Crystal record: Fe4Co3Pt (I4/mmm)

This crystal was modelled from Fe4Co3Pd (I4/mmm; itself made from CoFe by substitution) by replacing Pd by Pt.

How was it computed?
PBEsol: plane-wave DFT (VASP), gave the structure
r2SCAN: meta-GGA DFT (VASP), at the PBEsol geometry

Computing times, on virtual CPUs of a shared Intel Xeon server
Method | k-points | One run
PBEsol (VASP) | 10×10×10 | not given
r2SCAN (VASP) | 10×10×10 | not given
PBEsol+DMFT (w2dynamics) | 12×12×12 | 13 min on 16 CPUs
One run is the wall time to compute the 8-atom cell from scratch, at fixed geometry with those k-points, plus any analysis of its bands, orbitals and charges, which differs between methods. DMFT's k-points and times are for primitive cells, which can have fewer atoms, and one run covers its bands and all the iterations of its loop.

The density of states is a broadened average over interpolated bands, and can be 20% or more from the value at the Fermi level itself. The spins were started parallel, and another order may lie lower.

Where are the atoms?
data_Fe4Co3Pt
_symmetry_space_group_name_H-M 'I4/mmm'
_symmetry_Int_Tables_number 139
_cell_length_a 3.822
_cell_length_b 3.822
_cell_length_c 12.739
_cell_angle_alpha 90
_cell_angle_beta 90
_cell_angle_gamma 90
loop_
_atom_site_label
_atom_site_fract_x
_atom_site_fract_y
_atom_site_fract_z
Fe1 0 0.5 0.1335
Co1 0 0 0.2517
Co2 0 0 0.5
Pt1 0 0 0

What does the calculation predict?
Property | PBEsol | r2SCAN
Formation energy (eV/atom) | −0.017 | n/a
Spin moment per atom (μB) | 2.04 | 2.18
Volume per atom (Å³) | 11.63 | n/a
Density of states at E_F (states/eV per atom) | 0.85 | 0.56

It has no band gap in PBEsol, and the states at the Fermi level are mainly Fe d and Co d. The machine-learned potential MACE-MPA-0 has no result, as it relaxes the crystal to another structure. The force field EAM has no result, as it relaxes the crystal to another structure. Dynamical mean-field theory (PBEsol+DMFT in w2dynamics; U = 7.3 eV and J = 0.88 eV on Co d; U = 6.6 eV and J = 0.82 eV on Fe d) describes the paramagnet at 600 K. Such results depend on U and J. The paramagnet is a bad metal, in which d electrons of Fe scatter too strongly to form quasiparticles, so it has no mass enhancement. It has unscreened d moments of up to 2.2 μB.